Orthorhombic Au2SiCO from first principles

Au2SiCO was derived from Au2GeCO (Amm2; itself made from Au2PbP2 by substitution) by replacing Ge by Si.

Method
VASP relaxed the cell in PBEsol, with PBE PAW potentials (C, O, Si, Au), a 520 eV cutoff, Gaussian smearing of 0.1 eV.

Computing times, on virtual CPUs of a shared server
Method | k-points | One run
PBEsol (VASP) | 3×12×12 | 2.7 min on 4 CPUs
One run is the wall time to compute the 10-atom cell from scratch, at fixed geometry with those k-points, plus any analysis of its bands, orbitals and charges, which differs between methods.

A machine-learned potential finds that this structure, once disturbed, distorts and gains at least 395 meV per atom. The density of states is a broadened average over interpolated bands, and can be 20% or more from the value at the Fermi level itself. In a related crystal, the density of states at E_F still moved on a denser k-mesh. The formation energy's elemental references include diamond-cubic C.

Properties
Formation energy (eV/atom): PBEsol gives 0.410
Volume per atom (Å³): PBEsol gives 13.69
Density of states at E_F (states/eV per atom): PBEsol gives 0.26

It has no band gap in PBEsol. The machine-learned potential MACE-MPA-0 has no result, as it relaxes the crystal to another structure.

Stability
In PBEsol it is unstable against its elements.

Structure
The crystal is orthorhombic (Amm2). Its primitive cell in POSCAR format:
Au2SiCO
1.0
10.8872 0 0
0 1.2814 4.906
0 -1.2814 4.906
C O Si Au
2 2 2 4
Direct
0.1924 0.7873 0.7873
0.8076 0.7873 0.7873
0.7529 0.2229 0.2229
0.2471 0.2229 0.2229
0.5 0.4841 0.4841
0 0.5185 0.5185
0.2414 0.9906 0.9906
0.5 0.2229 0.2229
0.7586 0.9906 0.9906
0 0.7729 0.7729